Relaxed structures: SnGe3C2

Hydrostatic pressure was applied to SnGe3C2. The atoms and the lattice relaxed at each pressure.

SnGe3C2 (Cm), relaxed in PBEsol (our DFT code):
{"group": "Cm", "cell": {"a": 11.988, "b": 3.306, "c": 5.379, "beta": 113.21}, "sites": [["C", "2a", 0.3709, 0.5, 0.1043], ["C", "2a", 0.4713, 0.5, 0.0071], ["Ge", "2a", 0.1439, 0, 0.3091], ["Ge", "2a", 0.3485, 0, 0.2932], ["Ge", "2a", 0.4782, 0, 0.7966], ["Sn", "2a", 0.1872, 0.5, 0.7396]]}

SnGe3C2 (Cm), relaxed in HSE12s (our DFT code):
{"group": "Cm", "cell": {"a": 11.959, "b": 3.278, "c": 5.395, "beta": 113.19}, "sites": [["C", "2a", 0.3706, 0.5, 0.1045], ["C", "2a", 0.4717, 0.5, 0.006], ["Ge", "2a", 0.1435, 0, 0.3077], ["Ge", "2a", 0.3495, 0, 0.2936], ["Ge", "2a", 0.4773, 0, 0.7954], ["Sn", "2a", 0.1875, 0.5, 0.7428]]}

SnGe3C2 (Cm), relaxed in HSE06 (our DFT code):
{"group": "Cm", "cell": {"a": 11.991, "b": 3.284, "c": 5.405, "beta": 113.13}, "sites": [["C", "2a", 0.3708, 0.5, 0.1047], ["C", "2a", 0.4715, 0.5, 0.0056], ["Ge", "2a", 0.1434, 0, 0.3079], ["Ge", "2a", 0.3495, 0, 0.2939], ["Ge", "2a", 0.4773, 0, 0.795], ["Sn", "2a", 0.1876, 0.5, 0.7428]]}

SnGe3C2 (Cm), relaxed in LDA (CP2K):
{"group": "Cm", "cell": {"a": 11.808, "b": 3.273, "c": 5.311, "beta": 113.44}, "sites": [["C", "2a", 0.3695, 0.5, 0.1027], ["C", "2a", 0.4726, 0.5, 0.008], ["Ge", "2a", 0.145, 0, 0.3126], ["Ge", "2a", 0.3484, 0, 0.2932], ["Ge", "2a", 0.4787, 0, 0.7964], ["Sn", "2a", 0.1857, 0.5, 0.7371]]}

SnGe3C2 (Cm), at 2 GPa, relaxed in r2SCAN (our DFT code):
{"group": "Cm", "cell": {"a": 11.904, "b": 3.31, "c": 5.357, "beta": 113.34}, "sites": [["C", "2a", 0.3694, 0.5, 0.1029], ["C", "2a", 0.4728, 0.5, 0.008], ["Ge", "2a", 0.1447, 0, 0.3133], ["Ge", "2a", 0.3484, 0, 0.2937], ["Ge", "2a", 0.4783, 0, 0.7957], ["Sn", "2a", 0.1864, 0.5, 0.7364]]}

SnGe3C2 (Cm), at 2 GPa, relaxed in PBEsol (our DFT code):
{"group": "Cm", "cell": {"a": 11.97, "b": 3.252, "c": 5.36, "beta": 112.82}, "sites": [["C", "2a", 0.3718, 0.5, 0.1073], ["C", "2a", 0.4705, 0.5, 0.0047], ["Ge", "2a", 0.1429, 0, 0.3031], ["Ge", "2a", 0.3491, 0, 0.2963], ["Ge", "2a", 0.4775, 0, 0.7936], ["Sn", "2a", 0.1882, 0.5, 0.745]]}

SnGe3C2 (Cm), at 2 GPa, relaxed in HSE12s (our DFT code):
{"group": "Cm", "cell": {"a": 11.889, "b": 3.257, "c": 5.364, "beta": 113.21}, "sites": [["C", "2a", 0.3703, 0.5, 0.1046], ["C", "2a", 0.472, 0.5, 0.0061], ["Ge", "2a", 0.1435, 0, 0.3075], ["Ge", "2a", 0.3494, 0, 0.2945], ["Ge", "2a", 0.4772, 0, 0.7945], ["Sn", "2a", 0.1876, 0.5, 0.7428]]}

SnGe3C2 (Cm), at 2 GPa, relaxed in HSE06 (our DFT code):
{"group": "Cm", "cell": {"a": 11.91, "b": 3.263, "c": 5.376, "beta": 113.17}, "sites": [["C", "2a", 0.3704, 0.5, 0.1048], ["C", "2a", 0.4719, 0.5, 0.0059], ["Ge", "2a", 0.1435, 0, 0.3078], ["Ge", "2a", 0.3494, 0, 0.2948], ["Ge", "2a", 0.4771, 0, 0.7941], ["Sn", "2a", 0.1876, 0.5, 0.7427]]}

SnGe3C2 (Cm), at 2 GPa, relaxed in LDA (CP2K):
{"group": "Cm", "cell": {"a": 11.743, "b": 3.253, "c": 5.279, "beta": 113.5}, "sites": [["C", "2a", 0.3692, 0.5, 0.1028], ["C", "2a", 0.4729, 0.5, 0.0079], ["Ge", "2a", 0.1452, 0, 0.3124], ["Ge", "2a", 0.3485, 0, 0.2941], ["Ge", "2a", 0.4786, 0, 0.7955], ["Sn", "2a", 0.1856, 0.5, 0.7372]]}

SnGe3C2 (Cm), at 4 GPa, relaxed in r2SCAN (our DFT code):
{"group": "Cm", "cell": {"a": 11.84, "b": 3.288, "c": 5.328, "beta": 113.37}, "sites": [["C", "2a", 0.3692, 0.5, 0.1032], ["C", "2a", 0.473, 0.5, 0.0079], ["Ge", "2a", 0.1448, 0, 0.3129], ["Ge", "2a", 0.3484, 0, 0.2946], ["Ge", "2a", 0.4781, 0, 0.7948], ["Sn", "2a", 0.1864, 0.5, 0.7367]]}

SnGe3C2 (Cm), at 4 GPa, relaxed in PBEsol (our DFT code):
{"group": "Cm", "cell": {"a": 11.829, "b": 3.265, "c": 5.315, "beta": 113.29}, "sites": [["C", "2a", 0.3701, 0.5, 0.1043], ["C", "2a", 0.4722, 0.5, 0.0073], ["Ge", "2a", 0.1442, 0, 0.3092], ["Ge", "2a", 0.3486, 0, 0.2952], ["Ge", "2a", 0.4778, 0, 0.7947], ["Sn", "2a", 0.1872, 0.5, 0.7392]]}

SnGe3C2 (Cm), at 4 GPa, relaxed in HSE12s (our DFT code):
{"group": "Cm", "cell": {"a": 11.828, "b": 3.239, "c": 5.337, "beta": 113.24}, "sites": [["C", "2a", 0.37, 0.5, 0.1046], ["C", "2a", 0.4723, 0.5, 0.0062], ["Ge", "2a", 0.1436, 0, 0.3072], ["Ge", "2a", 0.3493, 0, 0.2954], ["Ge", "2a", 0.4772, 0, 0.7938], ["Sn", "2a", 0.1876, 0.5, 0.7428]]}

SnGe3C2 (Cm), at 4 GPa, relaxed in HSE06 (our DFT code):
{"group": "Cm", "cell": {"a": 11.844, "b": 3.244, "c": 5.348, "beta": 113.19}, "sites": [["C", "2a", 0.3701, 0.5, 0.1048], ["C", "2a", 0.4722, 0.5, 0.006], ["Ge", "2a", 0.1435, 0, 0.3076], ["Ge", "2a", 0.3494, 0, 0.2956], ["Ge", "2a", 0.477, 0, 0.7933], ["Sn", "2a", 0.1877, 0.5, 0.7427]]}

SnGe3C2 (Cm), at 4 GPa, relaxed in LDA (CP2K):
{"group": "Cm", "cell": {"a": 11.689, "b": 3.233, "c": 5.248, "beta": 113.5}, "sites": [["C", "2a", 0.3691, 0.5, 0.1031], ["C", "2a", 0.473, 0.5, 0.0077], ["Ge", "2a", 0.1453, 0, 0.3121], ["Ge", "2a", 0.3484, 0, 0.2951], ["Ge", "2a", 0.4785, 0, 0.7947], ["Sn", "2a", 0.1856, 0.5, 0.7373]]}

SnGe3C2 (Cm), at 8 GPa, relaxed in r2SCAN (our DFT code):
{"group": "Cm", "cell": {"a": 11.735, "b": 3.25, "c": 5.273, "beta": 113.38}, "sites": [["C", "2a", 0.369, 0.5, 0.1037], ["C", "2a", 0.4733, 0.5, 0.0076], ["Ge", "2a", 0.1449, 0, 0.3121], ["Ge", "2a", 0.3483, 0, 0.2962], ["Ge", "2a", 0.4779, 0, 0.7933], ["Sn", "2a", 0.1865, 0.5, 0.7372]]}

SnGe3C2 (Cm), at 8 GPa, relaxed in PBEsol (our DFT code):
{"group": "Cm", "cell": {"a": 11.714, "b": 3.227, "c": 5.262, "beta": 113.29}, "sites": [["C", "2a", 0.3697, 0.5, 0.1046], ["C", "2a", 0.4726, 0.5, 0.0073], ["Ge", "2a", 0.1443, 0, 0.3088], ["Ge", "2a", 0.3485, 0, 0.2968], ["Ge", "2a", 0.4776, 0, 0.7931], ["Sn", "2a", 0.1872, 0.5, 0.7395]]}

SnGe3C2 (Cm), at 8 GPa, relaxed in HSE12s (our DFT code):
{"group": "Cm", "cell": {"a": 11.729, "b": 3.204, "c": 5.283, "beta": 113.23}, "sites": [["C", "2a", 0.3697, 0.5, 0.1048], ["C", "2a", 0.4727, 0.5, 0.0063], ["Ge", "2a", 0.1437, 0, 0.3066], ["Ge", "2a", 0.3491, 0, 0.2969], ["Ge", "2a", 0.4772, 0, 0.7925], ["Sn", "2a", 0.1877, 0.5, 0.743]]}

SnGe3C2 (Cm), at 8 GPa, relaxed in HSE06 (our DFT code):
{"group": "Cm", "cell": {"a": 11.737, "b": 3.208, "c": 5.294, "beta": 113.18}, "sites": [["C", "2a", 0.3697, 0.5, 0.105], ["C", "2a", 0.4727, 0.5, 0.0061], ["Ge", "2a", 0.1436, 0, 0.307], ["Ge", "2a", 0.3492, 0, 0.2972], ["Ge", "2a", 0.477, 0, 0.792], ["Sn", "2a", 0.1878, 0.5, 0.7428]]}

SnGe3C2 (Cm), at 8 GPa, relaxed in LDA (CP2K):
{"group": "Cm", "cell": {"a": 11.592, "b": 3.198, "c": 5.195, "beta": 113.53}, "sites": [["C", "2a", 0.3687, 0.5, 0.1033], ["C", "2a", 0.4734, 0.5, 0.0076], ["Ge", "2a", 0.1455, 0, 0.3116], ["Ge", "2a", 0.3483, 0, 0.2965], ["Ge", "2a", 0.4785, 0, 0.7933], ["Sn", "2a", 0.1856, 0.5, 0.7376]]}
